Relaxed structures: PdIn

In PdIn, one Pd atom in 16 was replaced by Be, Ca or Y. All runs used one cell of 32 atoms, in which the atoms and the lattice relaxed.

Be substituting for Pd in PdIn (Pm-3m), 1 in 16, relaxed in r2SCAN:
{"group": "Fm-3m", "cell": {"a": 13.057}, "sites": [["Be", "4a", 0, 0, 0], ["In", "32f", 0.1246, 0.1246, 0.3754], ["In", "32f", 0.1248, 0.1248, 0.1248], ["Pd", "4b", 0, 0, 0.5], ["Pd", "8c", 0.25, 0.25, 0.25], ["Pd", "24d", 0, 0.25, 0.25], ["Pd", "24e", 0, 0, 0.2472]]}

Be substituting for Pd in PdIn (Pm-3m), 1 in 16, relaxed in PBEsol:
{"group": "Fm-3m", "cell": {"a": 12.979}, "sites": [["Be", "4a", 0, 0, 0], ["In", "32f", 0.1246, 0.1246, 0.3754], ["In", "32f", 0.1248, 0.1248, 0.1248], ["Pd", "4b", 0, 0, 0.5], ["Pd", "8c", 0.25, 0.25, 0.25], ["Pd", "24d", 0, 0.25, 0.25], ["Pd", "24e", 0, 0, 0.2474]]}

Be substituting for Pd in PdIn (Pm-3m), 1 in 16, relaxed in r2SCAN+SOC:
{"group": "Fm-3m", "cell": {"a": 13.053}, "sites": [["Be", "4a", 0, 0, 0], ["In", "32f", 0.1246, 0.1246, 0.3754], ["In", "32f", 0.1248, 0.1248, 0.1248], ["Pd", "4b", 0, 0, 0.5], ["Pd", "8c", 0.25, 0.25, 0.25], ["Pd", "24d", 0, 0.25, 0.25], ["Pd", "24e", 0, 0, 0.2472]]}

Be substituting for Pd in PdIn (Pm-3m), 1 in 16, relaxed in HSE06:
{"group": "Fm-3m", "cell": {"a": 13.066}, "sites": [["Be", "4a", 0, 0, 0], ["In", "32f", 0.1246, 0.1246, 0.3754], ["In", "32f", 0.1249, 0.1249, 0.1249], ["Pd", "4b", 0, 0, 0.5], ["Pd", "8c", 0.25, 0.25, 0.25], ["Pd", "24d", 0, 0.25, 0.25], ["Pd", "24e", 0, 0, 0.2469]]}

Ca substituting for Pd in PdIn (Pm-3m), 1 in 16, relaxed in r2SCAN:
{"group": "Fm-3m", "cell": {"a": 13.202}, "sites": [["Ca", "4a", 0, 0, 0], ["In", "32f", 0.1232, 0.1232, 0.3768], ["In", "32f", 0.1319, 0.1319, 0.1319], ["Pd", "4b", 0, 0, 0.5], ["Pd", "8c", 0.25, 0.25, 0.25], ["Pd", "24d", 0, 0.25, 0.25], ["Pd", "24e", 0, 0, 0.2413]]}

Ca substituting for Pd in PdIn (Pm-3m), 1 in 16, relaxed in PBEsol:
{"group": "Fm-3m", "cell": {"a": 13.122}, "sites": [["Ca", "4a", 0, 0, 0], ["In", "32f", 0.1234, 0.1234, 0.3766], ["In", "32f", 0.1315, 0.1315, 0.1315], ["Pd", "4b", 0, 0, 0.5], ["Pd", "8c", 0.25, 0.25, 0.25], ["Pd", "24d", 0, 0.25, 0.25], ["Pd", "24e", 0, 0, 0.2428]]}

Ca substituting for Pd in PdIn (Pm-3m), 1 in 16, relaxed in r2SCAN+SOC:
{"group": "Fm-3m", "cell": {"a": 13.198}, "sites": [["Ca", "4a", 0, 0, 0], ["In", "32f", 0.1232, 0.1232, 0.3768], ["In", "32f", 0.1319, 0.1319, 0.1319], ["Pd", "4b", 0, 0, 0.5], ["Pd", "8c", 0.25, 0.25, 0.25], ["Pd", "24d", 0, 0.25, 0.25], ["Pd", "24e", 0, 0, 0.2413]]}

Ca substituting for Pd in PdIn (Pm-3m), 1 in 16, relaxed in HSE06:
{"group": "Fm-3m", "cell": {"a": 13.215}, "sites": [["Ca", "4a", 0, 0, 0], ["In", "32f", 0.1231, 0.1231, 0.3769], ["In", "32f", 0.1322, 0.1322, 0.1322], ["Pd", "4b", 0, 0, 0.5], ["Pd", "8c", 0.25, 0.25, 0.25], ["Pd", "24d", 0, 0.25, 0.25], ["Pd", "24e", 0, 0, 0.2409]]}

Y substituting for Pd in PdIn (Pm-3m), 1 in 16, relaxed in r2SCAN:
{"group": "Fm-3m", "cell": {"a": 13.222}, "sites": [["In", "32f", 0.1231, 0.1231, 0.3769], ["In", "32f", 0.1325, 0.1325, 0.1325], ["Pd", "4b", 0, 0, 0.5], ["Pd", "8c", 0.25, 0.25, 0.25], ["Pd", "24d", 0, 0.25, 0.25], ["Pd", "24e", 0, 0, 0.2403], ["Y", "4a", 0, 0, 0]]}

Y substituting for Pd in PdIn (Pm-3m), 1 in 16, relaxed in PBEsol:
{"group": "Fm-3m", "cell": {"a": 13.135}, "sites": [["In", "32f", 0.1232, 0.1232, 0.3768], ["In", "32f", 0.1321, 0.1321, 0.1321], ["Pd", "4b", 0, 0, 0.5], ["Pd", "8c", 0.25, 0.25, 0.25], ["Pd", "24d", 0, 0.25, 0.25], ["Pd", "24e", 0, 0, 0.2416], ["Y", "4a", 0, 0, 0]]}

Y substituting for Pd in PdIn (Pm-3m), 1 in 16, relaxed in r2SCAN+SOC:
{"group": "Fm-3m", "cell": {"a": 13.218}, "sites": [["In", "32f", 0.1231, 0.1231, 0.3769], ["In", "32f", 0.1325, 0.1325, 0.1325], ["Pd", "4b", 0, 0, 0.5], ["Pd", "8c", 0.25, 0.25, 0.25], ["Pd", "24d", 0, 0.25, 0.25], ["Pd", "24e", 0, 0, 0.2404], ["Y", "4a", 0, 0, 0]]}

Y substituting for Pd in PdIn (Pm-3m), 1 in 16, relaxed in HSE06:
{"group": "Fm-3m", "cell": {"a": 13.23}, "sites": [["In", "32f", 0.123, 0.123, 0.377], ["In", "32f", 0.1328, 0.1328, 0.1328], ["Pd", "4b", 0, 0, 0.5], ["Pd", "8c", 0.25, 0.25, 0.25], ["Pd", "24d", 0, 0.25, 0.25], ["Pd", "24e", 0, 0, 0.2387], ["Y", "4a", 0, 0, 0]]}
